Relaxed structures: La2Ir2Zn

Superlattices of La2Ir2Zn and Y2Ir2Zn were built with (100) interfaces. Each has n planes of La and then n of Y, and n was varied. Indices refer to the conventional cell of the ordered crystal (Immm). Each stands free: its atoms and lattice relaxed, so the two kinds of layer share one in-plane lattice. The two pure crystals are given unstrained, in the same structure.

La2Ir2Zn (Immm), relaxed in PBEsol (Quantum ESPRESSO):
{"group": "Immm", "cell": {"a": 4.268, "b": 5.846, "c": 8.545}, "sites": [["Ir", "4g", 0, 0.2551, 0], ["La", "4i", 0, 0, 0.3025], ["Zn", "2b", 0, 0.5, 0.5]]}

LaYIr2Zn (Pmmm), 1 + 1 superlattice, relaxed in PBEsol (Quantum ESPRESSO):
{"group": "Pmmm", "cell": {"a": 4.187, "b": 5.813, "c": 8.381}, "sites": [["Ir", "2m", 0, 0.2569, 0], ["Ir", "2p", 0.5, 0.234, 0.5], ["La", "2t", 0.5, 0.5, 0.2007], ["Y", "2q", 0, 0, 0.302], ["Zn", "1b", 0.5, 0, 0], ["Zn", "1g", 0, 0.5, 0.5]]}

LaYIr2Zn (Pmmn), 2 + 2 superlattice, relaxed in PBEsol (Quantum ESPRESSO):
{"group": "Pmmn", "origin": 2, "cell": {"a": 5.811, "b": 8.392, "c": 8.359}, "sites": [["Ir", "4f", 0.0103, 0.75, 0.621], ["Ir", "4f", 0.0126, 0.75, 0.1304], ["La", "4e", 0.25, 0.5497, 0.8715], ["Y", "4e", 0.25, 0.5505, 0.3792], ["Zn", "2a", 0.25, 0.25, 0.1267], ["Zn", "2a", 0.25, 0.25, 0.6228]]}

Y2Ir2Zn (Immm), relaxed in PBEsol (Quantum ESPRESSO):
{"group": "Immm", "cell": {"a": 4.109, "b": 5.763, "c": 8.206}, "sites": [["Ir", "4g", 0, 0.2685, 0], ["Y", "4i", 0, 0, 0.2969], ["Zn", "2b", 0, 0.5, 0.5]]}
